Relaxed structures from a DFT study of Ta on Ti's site in SrTiO3 (Pm-3m)

They can include metastable forms and reference structures, such as a clean host or a free molecule. Learned potentials proposed many of the starting structures, and made any amorphous part.

A periodic cell (O36Sr12TaTi11, charge +1), relaxed in r2SCAN:
60
Lattice="3.9067 7.8133 3.9067 3.9067 3.9067 -7.8133 -3.9067 7.8133 -3.9067" pbc="T T T"
Ti 1.959 9.734 -9.76
O 0.004 9.767 -9.768
Ta 1.951 13.672 -9.768
Sr -0.003 7.811 -7.806
Sr 3.878 7.837 -7.84
O 1.955 9.765 -7.816
Sr -0.029 11.694 -7.78
Sr 3.932 11.692 -7.786
O 1.95 13.675 -7.801
Sr 3.934 15.647 -7.784
O -0.007 5.863 -5.856
Ti 1.911 5.855 -5.864
O 3.891 5.856 -5.869
O 1.953 7.811 -5.861
O 5.857 7.828 -5.861
Ti -1.959 9.762 -5.9
O -0.002 9.765 -5.865
Ti 1.949 9.765 -5.856
O 3.908 9.771 -5.86
O 1.952 11.722 -5.859
O 0.002 13.675 -5.856
O 3.907 13.673 -5.863
Ti 5.858 13.671 -5.859
O 1.958 15.627 -5.861
O 5.858 15.625 -5.86
Ti 1.956 13.676 -5.82
Sr 0.005 3.904 -3.909
O 1.954 5.861 -3.91
Sr 0.029 7.787 -3.935
Sr 3.873 7.837 -3.879
O -1.951 9.767 -3.922
O 1.954 9.766 -3.904
O 5.863 9.769 -3.911
Sr 0.025 11.744 -3.94
Sr 3.898 11.72 -3.905
O 1.954 13.672 -3.902
O 5.854 13.67 -3.908
O -0.001 1.953 -1.952
O 1.955 3.904 -1.956
O -0.001 5.854 -1.954
Ti 1.955 5.859 -1.957
O -1.947 7.8 -1.954
O 1.953 7.815 -1.954
O 3.913 9.763 -1.956
Ti 5.875 9.766 -1.971
O 1.956 11.72 -1.952
O 5.857 11.719 -1.956
O -0.004 13.673 -1.952
O 1.95 15.626 -1.953
O 0.014 9.773 -1.948
Ti 1.991 9.769 -1.949
Ti 1.934 13.673 -1.936
O 1.95 5.862 0.001
Sr 3.906 7.813 -0.007
O 1.957 9.768 0.001
O 5.859 9.766 -0.006
O 1.949 13.669 0.004
Ti 1.945 5.89 1.945
O 1.955 7.815 1.953
Sr 3.878 7.791 3.878

A periodic cell (O36Sr12TaTi11, charge +1), relaxed in r2SCAN:
60
Lattice="3.9067 7.8133 3.9067 3.9067 3.9067 -7.8133 -3.9067 7.8133 -3.9067" pbc="T T T"
Ti 1.937 9.732 -9.77
O -0.015 9.872 -9.78
Ta 1.93 13.671 -9.771
O 1.83 7.815 -9.634
Sr 3.851 7.833 -7.854
O 1.928 9.899 -7.816
Sr -0.057 11.694 -7.796
Sr 3.909 11.689 -7.796
O 1.942 13.523 -7.802
Sr 3.905 15.644 -7.793
O 2.039 7.813 -5.973
O 2.033 15.625 -5.985
O 3.874 5.732 -5.853
Ti 1.887 5.857 -5.892
O -0.023 5.967 -5.866
Ti -1.989 9.754 -5.906
Ti 1.919 9.768 -5.875
Ti 5.818 9.784 -5.884
O 3.885 9.879 -5.868
O 3.886 13.576 -5.851
O -0.021 9.669 -5.85
Ti 1.932 13.677 -5.824
O 1.83 3.903 -5.73
O -2.072 7.815 -5.722
O 5.708 7.829 -5.707
O 1.838 11.722 -5.729
O 1.926 5.984 -3.904
Sr 0.007 7.786 -3.948
Sr 3.848 7.833 -3.887
O 1.941 9.645 -3.9
O -1.988 9.925 -3.918
O 5.828 9.9 -3.904
Sr -0.004 11.744 -3.944
Sr 3.879 11.722 -3.919
Sr 7.756 11.699 -3.944
O 5.843 13.551 -3.902
O 1.922 13.802 -3.903
Sr 3.876 15.624 -3.913
O 1.945 17.452 -3.906
O 2.026 3.906 -2.075
O -1.848 7.806 -2.1
O 2.047 11.723 -2.075
O -0.025 2.052 -1.962
Ti 1.93 5.853 -1.98
O 3.885 5.961 -1.957
Ti 1.976 9.764 -1.973
Ti 5.854 9.771 -1.984
O -0.011 9.907 -1.955
O -0.023 5.753 -1.94
O 3.889 9.657 -1.937
O -0.024 13.563 -1.94
Ti 1.906 13.661 -1.941
O 1.827 7.819 -1.827
O 1.937 5.733 0.009
Sr 3.883 7.81 -0.018
O 1.92 9.895 0.007
Sr 3.887 11.716 -0.017
O 1.941 13.536 0.003
O 2.037 7.814 1.835
Ti 1.93 9.762 1.926

A periodic cell (O36Sr12TaTi11, charge +1), relaxed in r2SCAN:
60
Lattice="3.9067 7.8133 3.9067 3.9067 3.9067 -7.8133 -3.9067 7.8133 -3.9067" pbc="T T T"
Ti 1.957 9.735 -9.756
Ta 1.943 13.671 -9.761
O -0.002 9.863 -9.687
Sr 3.875 7.834 -7.841
O 2.033 9.851 -7.815
Sr -0.037 11.692 -7.782
Sr 3.929 11.694 -7.788
O 1.85 13.58 -7.799
Sr 3.924 15.643 -7.779
O 3.887 5.737 -5.957
Ti 1.905 5.856 -5.873
O 2.049 7.809 -5.938
O -0.006 9.672 -5.946
Ti -1.967 9.758 -5.899
Ti 1.943 9.767 -5.856
O 3.9 13.582 -5.942
Ti 5.852 13.672 -5.865
O 2.041 15.625 -5.937
O -0.011 5.955 -5.775
O 5.73 7.828 -5.772
O 3.899 9.871 -5.774
O 1.852 11.722 -5.775
Ti 1.945 13.675 -5.814
O 5.757 15.627 -5.768
O 2.029 5.943 -3.906
Sr 0.021 7.794 -3.931
Sr 3.872 7.838 -3.881
O 1.866 9.683 -3.901
O 5.934 9.847 -3.904
O -1.865 9.862 -3.917
Sr 0.019 11.739 -3.933
Sr 3.892 11.722 -3.903
O 5.763 13.59 -3.904
O 2.024 13.753 -3.898
Sr 3.896 15.622 -3.903
O 2.039 3.906 -2.03
O -0.008 5.757 -2.032
Ti 1.95 5.858 -1.966
O -1.845 7.801 -2.048
O 3.902 9.672 -2.028
Ti 1.989 9.767 -1.952
Ti 5.875 9.77 -1.975
O 2.041 11.722 -2.031
O -0.014 13.575 -2.025
O -0.007 2.047 -1.864
O 3.898 5.95 -1.862
O 1.851 7.817 -1.87
O 0.008 9.871 -1.86
O 5.752 11.715 -1.868
Ti 1.927 13.667 -1.931
O 1.849 15.625 -1.865
O 1.86 5.783 0.008
Sr 3.9 7.815 -0.006
O 5.775 9.685 0.001
O 2.031 9.852 0.007
Sr 3.907 11.713 -0.006
O 1.863 13.583 0.006
Ti 1.936 5.889 1.937
O 2.042 7.815 1.877
Sr 3.873 7.792 3.873

A periodic cell (O78Sr26TaTi25, charge +1), relaxed in r2SCAN:
130
Lattice="11.72 3.9067 0 0 11.72 -3.9067 3.9067 0 11.72" pbc="T T T"
Ti 1.958 9.72 -1.955
O 3.906 9.735 -1.962
Ti 5.86 9.768 -1.958
O 7.812 9.79 -1.958
Ti 9.764 9.769 -1.965
O 1.994 11.706 -1.99
O 5.826 11.724 -1.954
O 9.789 11.722 -1.968
O 7.813 13.642 -1.976
Ti 9.779 13.676 -1.959
O 1.933 7.809 -1.933
O 11.723 13.703 -1.95
O 5.834 1.948 -0.002
O 1.987 1.983 -0.018
Sr 3.937 3.932 -0.039
Sr 7.81 3.905 -0.012
O 1.947 5.83 0
O 5.873 5.865 -0.004
O 9.742 5.851 -0.002
Sr 3.917 7.814 -0.004
Sr 7.807 7.819 -0.006
Sr 11.689 7.844 -0.033
O 1.959 9.794 -0.008
O 5.859 9.761 -0.002
O 9.769 9.77 -0.006
Sr 3.937 11.686 0.024
Sr 7.823 11.711 -0.002
Sr 11.709 11.718 -0.004
O 9.755 13.668 -0.004
Ti 5.904 1.95 1.942
Ta 1.953 1.951 1.949
O 5.895 3.906 1.943
O 3.903 5.828 1.941
O 11.708 5.819 1.917
Ti 1.947 5.904 1.949
Ti 5.846 5.856 1.95
O 1.973 7.815 1.925
O 9.802 7.807 1.946
O 7.816 9.74 1.949
Ti 9.769 9.764 1.95
O 5.873 11.716 1.939
O 11.718 13.658 1.937
O 3.919 1.992 1.981
O 1.914 3.917 1.98
O 9.73 3.905 1.957
O 7.814 5.89 1.968
Ti 9.724 5.859 1.958
O 5.838 7.81 1.96
Ti 1.951 9.783 1.95
O 3.907 9.78 1.956
Ti 5.866 9.76 1.956
O 11.721 9.796 1.954
O 9.746 11.717 1.955
Ti 9.761 13.668 1.955
O 1.921 1.922 3.915
O 5.886 1.959 3.9
Sr 3.937 3.937 3.931
Sr 7.815 3.907 3.911
Sr 11.689 3.879 3.937
O 5.849 5.848 3.903
O 1.96 5.884 3.901
O 9.793 5.862 3.901
Sr 3.911 7.821 3.909
Sr 7.809 7.816 3.911
Sr 11.692 7.845 3.937
O 5.868 9.779 3.906
O 9.765 9.758 3.904
Sr 3.907 11.709 3.904
Sr 7.818 11.711 3.896
Sr 11.712 11.725 3.908
O 9.786 13.679 3.902
O 13.661 13.651 3.901
O 3.903 1.941 5.825
Ti 5.86 1.947 5.835
O 9.776 3.904 5.85
O 7.817 5.851 5.84
O 5.868 7.813 5.84
O 13.681 7.809 5.833
O 3.904 9.763 5.848
O 7.811 1.963 5.877
O 5.853 3.905 5.867
O 13.662 3.906 5.883
O 3.91 5.864 5.863
Ti 5.867 5.864 5.857
Ti 9.771 5.861 5.86
O 11.723 5.867 5.886
Ti 13.674 5.864 5.902
O 9.761 7.813 5.86
Ti 5.858 9.762 5.861
O 7.814 9.774 5.863
Ti 9.767 9.764 5.856
O 11.72 9.757 5.851
Ti 13.678 9.768 5.852
O 5.854 11.723 5.879
O 9.772 11.718 5.852
O 13.666 11.719 5.871
Ti 9.759 13.672 5.852
O 11.716 13.682 5.871
Ti 13.665 13.669 5.854
O 5.835 1.934 7.805
Sr 3.908 3.914 7.806
Sr 7.818 3.908 7.799
Sr 11.714 3.905 7.819
O 5.873 5.882 7.81
O 9.747 5.854 7.81
O 13.7 5.875 7.812
Sr 3.903 7.805 7.803
Sr 7.821 7.807 7.805
Sr 11.717 7.818 7.815
O 5.853 9.739 7.812
O 9.77 9.772 7.808
O 13.667 9.753 7.806
Sr 7.841 11.685 7.776
Sr 11.725 11.716 7.8
O 13.685 13.685 7.808
Sr 15.597 15.591 7.782
Ti 5.859 1.945 9.715
O 7.811 1.945 9.733
O 5.87 3.905 9.734
O 13.681 3.906 9.75
O 11.723 5.848 9.742
O 3.912 1.96 9.793
O 9.757 3.908 9.77
O 3.907 5.845 9.756
Ti 5.862 5.841 9.763
O 7.815 5.873 9.775
Ti 9.773 5.865 9.759
Ti 13.676 5.861 9.782
O 9.788 7.814 9.757
O 13.662 7.814 9.771

A periodic cell (O36Sr12TaTi11, charge +1), relaxed in HSE06:
60
Lattice="3.9067 7.8133 3.9067 3.9067 3.9067 -7.8133 -3.9067 7.8133 -3.9067" pbc="T T T"
O 1.951 7.813 -9.766
Ti 1.958 9.732 -9.76
O 0.002 9.769 -9.769
Sr -0.004 7.811 -7.808
O 1.957 9.766 -7.818
Sr -0.031 11.69 -7.779
Sr 3.934 11.694 -7.784
O 1.948 13.673 -7.806
O -0.001 5.864 -5.856
Ti 1.911 5.853 -5.866
O 3.901 5.856 -5.866
O 1.955 7.811 -5.86
O 5.856 7.822 -5.862
Ti -1.962 9.76 -5.902
O -0.003 9.766 -5.864
Ti 1.948 9.766 -5.857
O 3.909 9.77 -5.862
Ti 5.852 9.797 -5.866
O 1.95 11.723 -5.859
O 0.002 13.673 -5.855
O 3.907 13.671 -5.863
Ti 5.857 13.671 -5.861
O 1.957 15.628 -5.861
Ti 1.957 13.679 -5.818
O 1.953 1.954 -3.908
O 1.955 5.861 -3.91
Sr 0.032 7.785 -3.938
Sr 3.873 7.84 -3.874
O -1.951 9.766 -3.914
O 1.954 9.764 -3.905
O 5.864 9.767 -3.908
Sr 0.029 11.745 -3.939
Sr 3.9 11.72 -3.903
Sr 7.778 11.697 -3.939
O 1.954 13.672 -3.905
O 5.856 13.673 -3.909
O -0.002 1.954 -1.95
O 1.957 3.904 -1.955
O -0.004 5.856 -1.954
Ti 1.954 5.859 -1.957
O -1.949 7.805 -1.956
O 1.951 7.816 -1.954
Ta -1.952 9.766 -1.952
O 0.008 9.769 -1.95
O 3.908 9.762 -1.957
Ti 5.874 9.766 -1.97
O 1.956 11.721 -1.953
O 5.859 11.719 -1.953
O -0.002 13.673 -1.953
O 1.95 15.625 -1.951
Ti 1.993 9.771 -1.948
Ti 1.936 13.671 -1.937
Sr -0.031 3.932 -0.031
O 1.949 5.862 0.004
Sr 3.909 7.816 -0.007
O 1.956 9.766 0.001
Sr 0.03 11.739 0.03
Sr 3.91 11.716 -0.003
O 1.948 13.672 0.002
O 1.954 7.812 1.951

A periodic cell (O36Sr12TaTi11, net moment 1 μB), relaxed in HSE06:
60
Lattice="3.9067 7.8133 3.9067 3.9067 3.9067 -7.8133 -3.9067 7.8133 -3.9067" pbc="T T T"
Ti 1.956 9.733 -9.761
O -0.009 9.774 -9.76
Ta 1.946 13.673 -9.77
Sr -0.005 7.811 -7.807
Sr 3.871 7.841 -7.845
O 1.957 9.767 -7.819
Sr -0.037 11.688 -7.778
Sr 3.938 11.69 -7.781
O 1.926 13.67 -7.81
O 3.89 5.842 -5.88
Ti 1.906 5.854 -5.867
O 1.956 7.809 -5.862
O 5.834 7.817 -5.857
Ti -1.962 9.761 -5.902
O -0.011 9.755 -5.875
Ti 1.948 9.765 -5.857
Ti 5.85 9.798 -5.867
O 1.934 11.722 -5.856
O 3.896 13.663 -5.876
Ti 5.857 13.672 -5.861
O 1.956 15.624 -5.863
O 5.843 15.627 -5.856
O -0.015 5.87 -5.844
O 3.9 9.78 -5.849
Ti 1.957 13.678 -5.82
O 1.959 5.861 -3.908
Sr 0.033 7.784 -3.938
Sr 3.868 7.844 -3.877
O -1.949 9.765 -3.914
O 1.932 9.764 -3.905
O 5.867 9.768 -3.909
Sr 0.027 11.746 -3.941
Sr 3.899 11.72 -3.904
Sr 7.776 11.694 -3.943
O 1.955 13.673 -3.906
O 5.835 13.669 -3.908
O 1.953 3.902 -1.958
O -0.015 5.847 -1.968
Ti 1.954 5.859 -1.956
O -1.95 7.807 -1.954
O 1.934 7.814 -1.952
O 3.897 9.755 -1.968
Ti 5.871 9.766 -1.969
O 1.954 11.72 -1.955
O 5.841 11.717 -1.953
O -0.015 13.66 -1.965
O 1.93 15.626 -1.951
O -0.008 1.961 -1.942
O 3.899 5.868 -1.938
O -0.006 9.779 -1.937
Ti 1.989 9.77 -1.946
Ti 1.934 13.672 -1.938
O 1.93 5.857 0.004
Sr 3.906 7.815 -0.007
O 1.959 9.769 -0.001
O 5.841 9.764 -0.002
Sr 0.033 11.744 0.033
Sr 3.91 11.718 -0.004
O 1.925 13.671 0.001
O 1.955 7.81 1.951

A periodic cell (O36Sr12TaTi11, charge +1), relaxed in DD-RSH-CAM:
60
Lattice="3.9067 7.8133 3.9067 3.9067 3.9067 -7.8133 -3.9067 7.8133 -3.9067" pbc="T T T"
O 1.952 7.815 -9.766
Ti 1.959 9.733 -9.76
Ta 1.952 13.672 -9.767
Sr -0.003 7.811 -7.807
Sr 3.876 7.839 -7.842
O 1.958 9.763 -7.818
Sr -0.031 11.693 -7.779
Sr 3.934 11.691 -7.784
O 1.951 13.674 -7.804
Sr 3.936 15.649 -7.782
O -0.001 5.864 -5.857
Ti 1.91 5.854 -5.865
O 3.896 5.856 -5.866
O 1.951 7.811 -5.86
O 5.857 7.824 -5.86
Ti -1.961 9.76 -5.902
O -0.002 9.766 -5.868
Ti 1.948 9.765 -5.857
O 3.91 9.773 -5.861
Ti 5.851 9.797 -5.868
O 1.95 11.722 -5.857
O 0.002 13.674 -5.853
O 3.908 13.672 -5.862
Ti 5.858 13.671 -5.86
O 1.956 15.627 -5.859
O 3.908 17.578 -5.861
Ti 1.957 13.677 -5.818
O 1.953 1.954 -3.908
Sr 0.005 3.904 -3.909
O 1.95 5.862 -3.909
Sr 0.032 7.786 -3.937
Sr 3.871 7.838 -3.877
O -1.951 9.767 -3.917
O 1.956 9.764 -3.905
O 5.864 9.771 -3.909
Sr 0.028 11.746 -3.942
Sr 3.898 11.72 -3.905
O 1.954 13.672 -3.906
O 5.854 13.671 -3.909
O -0.002 1.954 -1.953
O 1.957 3.904 -1.958
O -0.003 5.853 -1.953
Ti 1.955 5.859 -1.957
O -1.949 7.803 -1.954
O 1.954 7.815 -1.955
O 3.908 9.762 -1.957
Ti 5.875 9.766 -1.971
O 1.958 11.721 -1.953
O 5.855 11.719 -1.954
O -0.002 13.675 -1.952
O 1.95 15.625 -1.955
O 0.01 9.771 -1.949
Ti 1.993 9.771 -1.948
Ti 1.935 13.672 -1.936
O 1.948 5.864 0.003
Sr 3.906 7.813 -0.007
O 1.958 9.768 0.001
O 1.948 13.668 0.001
O 1.955 7.812 1.953
Sr 3.875 7.79 3.876

A periodic cell (O36Sr12TaTi11, net moment 1 μB), relaxed in DD-RSH-CAM:
60
Lattice="3.9067 7.8133 3.9067 3.9067 3.9067 -7.8133 -3.9067 7.8133 -3.9067" pbc="T T T"
Ti 1.953 9.734 -9.763
O -0.013 9.773 -9.761
Ta 1.945 13.673 -9.77
Sr -0.004 7.81 -7.807
Sr 3.87 7.843 -7.848
O 1.957 9.766 -7.819
Sr -0.038 11.685 -7.776
O 1.926 13.67 -7.811
O 3.89 5.842 -5.878
Ti 1.908 5.853 -5.867
O 1.955 7.809 -5.861
O 5.836 7.816 -5.857
Ti -1.962 9.761 -5.899
O -0.01 9.755 -5.875
Ti 1.949 9.765 -5.858
Ti 5.852 9.796 -5.865
O 1.934 11.722 -5.855
O 3.895 13.664 -5.874
Ti 5.856 13.672 -5.861
O 1.955 15.624 -5.861
O 5.844 15.628 -5.857
O -0.013 5.87 -5.845
O 3.9 9.78 -5.849
Ti 1.956 13.678 -5.824
O 1.958 5.861 -3.907
Sr 0.035 7.781 -3.94
Sr 3.867 7.847 -3.875
O -1.949 9.765 -3.913
O 1.933 9.764 -3.906
O 5.867 9.769 -3.905
Sr 0.029 11.749 -3.943
Sr 3.9 11.72 -3.905
O 1.955 13.673 -3.909
O 5.836 13.669 -3.906
O 1.954 3.902 -1.959
O -0.016 5.848 -1.967
Ti 1.951 5.859 -1.954
O -1.95 7.807 -1.954
O 1.936 7.814 -1.954
O 3.893 9.755 -1.968
Ti 5.867 9.766 -1.966
O 1.955 11.72 -1.956
O 5.841 11.717 -1.952
O -0.013 13.662 -1.965
O 1.932 15.626 -1.953
O -0.007 1.96 -1.943
O 3.897 5.867 -1.938
O -0.008 9.779 -1.939
Ti 1.986 9.771 -1.946
Ti 1.936 13.672 -1.941
O 1.931 5.858 0.005
Sr 0.034 7.781 0.035
Sr 3.906 7.816 -0.007
O 1.959 9.769 -0.002
O 5.842 9.764 0.001
Sr 0.036 11.746 0.035
Sr 3.909 11.718 -0.003
O 1.927 13.671 -0.002
O 1.955 7.809 1.951
Sr 3.868 7.785 3.868
